Relaxed structures: Hf2Ni9As

In Hf2Ni9As, one As atom in 4 was replaced by P or Bi. All runs used one cell of 48 atoms, in which the atoms and the lattice relaxed.

P substituting for As in Hf2Ni9As (P4/mmm), 1 in 4, relaxed in r2SCAN:
{"group": "I4/mmm", "cell": {"a": 7.307, "c": 21.667}, "sites": [["As", "2b", 0, 0, 0.5], ["As", "4c", 0, 0.5, 0], ["Hf", "4e", 0, 0, 0.1652], ["Hf", "4e", 0, 0, 0.3353], ["Hf", "8g", 0, 0.5, 0.164], ["Ni", "8h", 0.2471, 0.2471, 0], ["Ni", "16m", 0.2499, 0.2499, 0.1633], ["Ni", "16n", 0, 0.2451, 0.0771], ["Ni", "16n", 0, 0.2503, 0.4223], ["Ni", "16n", 0, 0.2508, 0.2501], ["P", "2a", 0, 0, 0]]}

P substituting for As in Hf2Ni9As (P4/mmm), 1 in 4, relaxed in PBEsol:
{"group": "I4/mmm", "cell": {"a": 7.281, "c": 21.592}, "sites": [["As", "2b", 0, 0, 0.5], ["As", "4c", 0, 0.5, 0], ["Hf", "4e", 0, 0, 0.1651], ["Hf", "4e", 0, 0, 0.3354], ["Hf", "8g", 0, 0.5, 0.164], ["Ni", "8h", 0.247, 0.247, 0], ["Ni", "16m", 0.25, 0.25, 0.1635], ["Ni", "16n", 0, 0.2453, 0.0772], ["Ni", "16n", 0, 0.2503, 0.4222], ["Ni", "16n", 0, 0.2507, 0.2501], ["P", "2a", 0, 0, 0]]}

Bi substituting for As in Hf2Ni9As (P4/mmm), 1 in 4, relaxed in r2SCAN:
{"group": "I4/mmm", "cell": {"a": 7.34, "c": 21.972}, "sites": [["As", "2b", 0, 0, 0.5], ["As", "4c", 0, 0.5, 0], ["Bi", "2a", 0, 0, 0], ["Hf", "4e", 0, 0, 0.1636], ["Hf", "4e", 0, 0, 0.3344], ["Hf", "8g", 0, 0.5, 0.1672], ["Ni", "8h", 0.2398, 0.2398, 0.5], ["Ni", "16m", 0.2499, 0.2499, 0.1649], ["Ni", "16n", 0, 0.2479, 0.2496], ["Ni", "16n", 0, 0.2488, 0.4191], ["Ni", "16n", 0, 0.2618, 0.0809]]}

Bi substituting for As in Hf2Ni9As (P4/mmm), 1 in 4, relaxed in PBEsol:
{"group": "I4/mmm", "cell": {"a": 7.314, "c": 21.882}, "sites": [["As", "2b", 0, 0, 0.5], ["As", "4c", 0, 0.5, 0], ["Bi", "2a", 0, 0, 0], ["Hf", "4e", 0, 0, 0.1636], ["Hf", "4e", 0, 0, 0.3345], ["Hf", "8g", 0, 0.5, 0.1671], ["Ni", "8h", 0.2401, 0.2401, 0.5], ["Ni", "16m", 0.2499, 0.2499, 0.165], ["Ni", "16n", 0, 0.248, 0.2496], ["Ni", "16n", 0, 0.2488, 0.4191], ["Ni", "16n", 0, 0.2615, 0.081]]}
